Relaxed structures: Sc4Co2PdZn

In Sc4Co2PdZn, the spins of the Co atoms were started parallel, alternating in sign from one plane of Co to the next, or absent. Indices refer to the conventional cell of the ordered crystal (R-3m). On the cubic axes of the simpler crystal in which Zn and Pd aren't told apart, (0001) is of the type {111} and (10-10) is of the type {211}. The atoms, the lattice and the sizes of the moments relaxed in each state.

Sc4Co2PdZn (R-3m), spins alternating (0001) planes, relaxed in PBEsol (VASP):
{"group": "R-3m", "cell": {"a": 4.493, "c": 22.101}, "sites": [["Co", "6c", 0, 0, 0.2496], ["Pd", "3a", 0, 0, 0], ["Sc", "6c", 0, 0, 0.1246], ["Sc", "6c", 0, 0, 0.3749], ["Zn", "3b", 0, 0, 0.5]]}

Sc4Co2PdZn (started in R-3m), spins alternating (10-10) planes, relaxed in PBEsol (VASP):
{"group": "C2/m", "cell": {"a": 7.779, "b": 4.494, "c": 7.809, "beta": 109.33}, "sites": [["Co", "4i", 0.25, 0, 0.7489], ["Pd", "2a", 0, 0, 0], ["Sc", "4i", 0.1246, 0, 0.3738], ["Sc", "4i", 0.1253, 0.5, 0.8754], ["Zn", "2d", 0, 0.5, 0.5]]}

Sc4Co2PdZn (R-3m), no spin, relaxed in PBEsol (VASP):
{"group": "R-3m", "cell": {"a": 4.493, "c": 22.101}, "sites": [["Co", "6c", 0, 0, 0.2496], ["Pd", "3a", 0, 0, 0], ["Sc", "6c", 0, 0, 0.1246], ["Sc", "6c", 0, 0, 0.3749], ["Zn", "3b", 0, 0, 0.5]]}
